VNi2Te3 (P21/m)

The starting structure is a calculated one, made by putting other elements into a structure from the Materials Project or the Crystallography Open Database and relaxing it with the learned potential PET-OMat.

Method
Our DFT code relaxed the cell in r2SCAN+D3(BJ), with our DFT code's soft PAW datasets, plane waves to 500 eV, Gaussian smearing of 0.1 eV. That geometry also served for the hybrid HSE06+D3(BJ) (our DFT code). A copy was also relaxed with rVV10 (our DFT code).

Computing times, on virtual CPUs of a shared AMD EPYC server
Method | k-points | One run
r2SCAN+D3(BJ) (our DFT code) | 5×8×3 | 1.7 min on 1 CPU
r2SCAN+D3(BJ) (VASP) | 5×8×3 | not given
rVV10 (our DFT code) | 5×8×3 | 77 s on 1 CPU
r2SCAN (our DFT code) | 5×8×3 | 52 s on 1 CPU
HSE06+D3(BJ) (our DFT code) | 5×8×3 | 88 s on 8 CPUs
HSE03 (our DFT code) | 5×8×3 | 51 s on 8 CPUs
PBEsol+DMFT (w2dynamics) | 10×6×4 | not given
One run is the wall time to compute the 12-atom cell from scratch, at fixed geometry with those k-points, plus any analysis of its bands, orbitals and charges, which differs between methods. DMFT's k-points and times are for primitive cells, which can have fewer atoms, and one run covers its bands and all the iterations of its loop.

The properties listed below are for a state with no moment on Ni. HSE06+D3(BJ) tends to make a metal's bands too wide and its moments too large, so a GGA is often nearer to measurement. The density of states is a broadened average over interpolated bands, and can be 20% or more from the value at the Fermi level itself.

Structure
The crystal is monoclinic (P21/m). Its primitive cell in extended XYZ format, in Å:
12
Lattice="7.3831 0 0.1218 0 3.652 0 -3.1993 0 9.459" pbc="T T T"
V -0.714 2.739 6.646
V 4.898 0.913 2.935
Ni -1.068 2.739 4.103
Ni 5.252 0.913 5.477
Ni 4.117 2.739 0.904
Ni 0.067 0.913 8.677
Te 1.558 2.739 7.912
Te 2.625 0.913 1.668
Te 3.737 2.739 4.713
Te 0.446 0.913 4.868
Te 6.464 2.739 1.73
Te -2.28 0.913 7.851

Properties
Property | r2SCAN+D3(BJ) | HSE06+D3(BJ) | rVV10
Formation energy (eV/atom) | −0.329 | n/a | −0.241
Volume per atom (Å³) | 21.37 | n/a | 22.43
Bulk modulus (GPa) | n/a | n/a | 39
Density of states within 0.4 eV of E_F (states/eV per atom) | 0.59 | 0.38 | 0.71

It has no band gap in r2SCAN+D3(BJ), and the states at the Fermi level are mainly Ni d and V d. It has none in HSE06+D3(BJ) or HSE03 either. Dynamical mean-field theory (PBEsol+DMFT in w2dynamics; U = 8.5 eV and J = 0.93 eV on Ni d; U = 4.9 eV and J = 0.64 eV on V d; a static U of 2 eV on Te p) describes the paramagnet at 600 K. Such results depend on U and J, and some true Mott insulators stay metals. The paramagnet is a Fermi liquid. It has a mass enhancement of 1.4 and no large unscreened d moment.

Stability
At 0 K, rVV10 finds no imaginary vibration at the zone centre.